Relaxed structures: CeCu2Ge2

In CeCu2Ge2, one Ge atom in 10 was replaced by Si, Ga or Sb. All runs used one cell of 25 atoms, in which the atoms and the lattice relaxed.

CeCu2Ge2 (I4/mmm), spin-polarized, relaxed in PBE:
{"group": "I4/mmm", "cell": {"a": 4.163, "c": 10.224}, "sites": [["Ce", "2a", 0, 0, 0], ["Cu", "4d", 0, 0.5, 0.25], ["Ge", "4e", 0, 0, 0.3775]]}

Si substituting for Ge in CeCu2Ge2 (I4/mmm), 1 in 10, spin-polarized, relaxed in PBE:
{"group": "I4", "cell": {"a": 9.293, "c": 10.181}, "sites": [["Ce", "2a", 0, 0, 0.8013], ["Ce", "8c", 0.0996, 0.2999, 0.3002], ["Cu", "4b", 0, 0.5, 0.0505], ["Cu", "8c", 0.096, 0.8071, 0.5466], ["Cu", "8c", 0.098, 0.8007, 0.051], ["Ge", "2a", 0, 0, 0.1824], ["Ge", "8c", 0.1003, 0.2992, 0.6773], ["Ge", "8c", 0.1024, 0.3003, 0.9237], ["Si", "2a", 0, 0, 0.4204]]}

Ga substituting for Ge in CeCu2Ge2 (I4/mmm), 1 in 10, spin-polarized, relaxed in PBE:
{"group": "I4", "cell": {"a": 9.315, "c": 10.205}, "sites": [["Ce", "2a", 0, 0, 0.7962], ["Ce", "8c", 0.1001, 0.301, 0.3006], ["Cu", "4b", 0, 0.5, 0.0499], ["Cu", "8c", 0.0984, 0.8034, 0.0496], ["Cu", "8c", 0.1, 0.7977, 0.5505], ["Ga", "2a", 0, 0, 0.427], ["Ge", "2a", 0, 0, 0.1835], ["Ge", "8c", 0.1002, 0.2999, 0.9217], ["Ge", "8c", 0.1016, 0.3002, 0.676]]}

Sb substituting for Ge in CeCu2Ge2 (I4/mmm), 1 in 10, spin-polarized, relaxed in PBE:
{"group": "I4", "cell": {"a": 9.366, "c": 10.342}, "sites": [["Ce", "2a", 0, 0, 0.7963], ["Ce", "8c", 0.1007, 0.3012, 0.299], ["Cu", "4b", 0, 0.5, 0.0486], ["Cu", "8c", 0.1042, 0.7993, 0.0472], ["Cu", "8c", 0.1086, 0.7831, 0.5583], ["Ge", "2a", 0, 0, 0.1661], ["Ge", "8c", 0.0943, 0.299, 0.9199], ["Ge", "8c", 0.1007, 0.3026, 0.6778], ["Sb", "2a", 0, 0, 0.4316]]}
